Relaxed structures: NbSe2

In NbSe2, a fraction x of the Nb atoms was replaced by V. Every composition used one cell of 12 atoms with 4 of these sites, and the atoms and the lattice relaxed.

NbSe2 (Cmcm), relaxed in rVV10:
{"group": "Cmcm", "cell": {"a": 3.507, "b": 6.066, "c": 13.004}, "sites": [["Nb", "4c", 0, 0.3339, 0.75], ["Se", "8f", 0, 0.3329, 0.1197]]}

Nb3VSe8 (Imm2), spin-polarized, relaxed in r2SCAN+D3(BJ) (doubtful):
{"group": "Imm2", "cell": {"a": 3.441, "b": 25.785, "c": 5.954}, "sites": [["Nb", "2a", 0, 0, 0.6666], ["Nb", "4d", 0, 0.25, 0.3329], ["Se", "4d", 0, 0.0619, 0.327], ["Se", "4d", 0, 0.185, 0.666], ["Se", "4d", 0, 0.3149, 0.6664], ["Se", "4d", 0, 0.4364, 0.3409], ["V", "2b", 0, 0.5, 0.6669]]}

NbVSe4 (C2/m), spin-polarized, relaxed in r2SCAN+D3(BJ):
{"group": "C2/m", "cell": {"a": 26.438, "b": 3.415, "c": 5.89, "beta": 102.84}, "sites": [["Nb", "4i", 0.1251, 0, 0.4592], ["Se", "4i", 0.061, 0.5, 0.2217], ["Se", "4i", 0.0626, 0, 0.737], ["Se", "4i", 0.1872, 0, 0.8619], ["Se", "4i", 0.1891, 0.5, 0.3486], ["V", "4i", 0.1249, 0.5, 0.9591]]}

NbV3Se8 (Imm2), spin-polarized, relaxed in r2SCAN+D3(BJ):
{"group": "Imm2", "cell": {"a": 3.373, "b": 25.624, "c": 5.829}, "sites": [["Nb", "2b", 0, 0.5, 0.3333], ["Se", "4d", 0, 0.0649, 0.6591], ["Se", "4d", 0, 0.1888, 0.3328], ["Se", "4d", 0, 0.3114, 0.3337], ["Se", "4d", 0, 0.437, 0.6742], ["V", "2a", 0, 0, 0.3338], ["V", "4d", 0, 0.2499, 0.6667]]}

VSe2 (Cmcm), spin-polarized, relaxed in rVV10:
{"group": "Cmcm", "cell": {"a": 3.378, "b": 5.851, "c": 12.801}, "sites": [["Se", "8f", 0, 0.3335, 0.1245], ["V", "4c", 0, 0.3332, 0.75]]}

VSe2 (started in Cmcm), spin-polarized, relaxed in r2SCAN+D3(BJ):
{"group": "P6_3/mmc", "cell": {"a": 3.327, "c": 12.763}, "sites": [["Se", "4f", "1/3", "2/3", 0.6262], ["V", "2c", "1/3", "2/3", 0.25]]}
